Trigonal La2FeHgO6 from first principles

This crystal was derived from La2FeZnO6 (R-3) by replacing Zn by Hg.

We optimised the atoms and lattice with plane-wave r2SCAN in VASP, keeping the symmetry. For comparison we relaxed it with PBEsol (VASP) and the machine-learned potential PET-OMat-S.

Computing times, on virtual CPUs of a shared Intel Xeon server
Method | k-points | One run
r2SCAN (VASP) | 7×7×7 | not given
r2SCAN (GPAW) | 7×7×7 | 13 min on 8 CPUs
PBEsol (VASP) | 7×7×7 | not given
MGGAC (VASP) | 7×7×7 | not given
PET-OMat-S | n/a | under 1 s on 1 CPU
PBEsol+DMFT (w2dynamics) | 8×8×8 | not given
One run is the wall time to compute the 10-atom cell from scratch, at fixed geometry with those k-points, plus any analysis of its bands, orbitals and charges, which differs between methods. DMFT's k-points and times are for primitive cells, which can have fewer atoms, and one run covers its bands and all the iterations of its loop.

r2SCAN tends to overstate a metal's moments. r2SCAN often misses the gap of magnetic compounds like this one. The density of states is a broadened average over interpolated bands, and can be 20% or more from the value at the Fermi level itself. The spins were started parallel, and another order may lie lower. A review of the runs doubts the spin moment per atom, band gap and formation energy from HSE06 (VASP), as the run may have ended in a false, metastable or unconverged electronic or spin state.

data_La2FeHgO6
_symmetry_space_group_name_H-M 'R-3'
_symmetry_Int_Tables_number 148
_cell_length_a 5.897
_cell_length_b 5.897
_cell_length_c 13.474
_cell_angle_alpha 90
_cell_angle_beta 90
_cell_angle_gamma 120
loop_
_atom_site_label
_atom_site_fract_x
_atom_site_fract_y
_atom_site_fract_z
O1 0.0451 0.4237 0.2497
Fe1 0 0 0.5
Hg1 0 0 0
La1 0 0 0.2599

Property | Method and value
Formation energy (eV/atom) | r2SCAN gives −2.373
Spin moment per atom (μB) | r2SCAN gives 0.40, PBEsol gives 0.20
Volume per atom (Å³) | r2SCAN gives 13.53, PET-OMat-S gives 14.05
Bulk modulus (GPa) | PET-OMat-S gives 100
Density of states at E_F (states/eV per atom) | r2SCAN gives 0.14, PBEsol gives 0.57

It has no band gap in r2SCAN, and the states at the Fermi level are mainly O p and Fe d. The hybrid HSE06 in the program VASP has no result, as it failed a test of convergence. Dynamical mean-field theory (PBEsol+DMFT in w2dynamics; U = 7.2 eV and J = 0.82 eV on Fe d; a static U of 8 eV on O p; no 4f states) describes the paramagnet at 600 K. Such results depend on U and J, and some true Mott insulators stay metals. The paramagnet is a bad metal with frozen moments, and no quasiparticles at the Fermi level. It has unscreened d moments of up to 3.9 μB.

At 0 K, PET-OMat-S finds no imaginary vibration in a supercell of 80 atoms.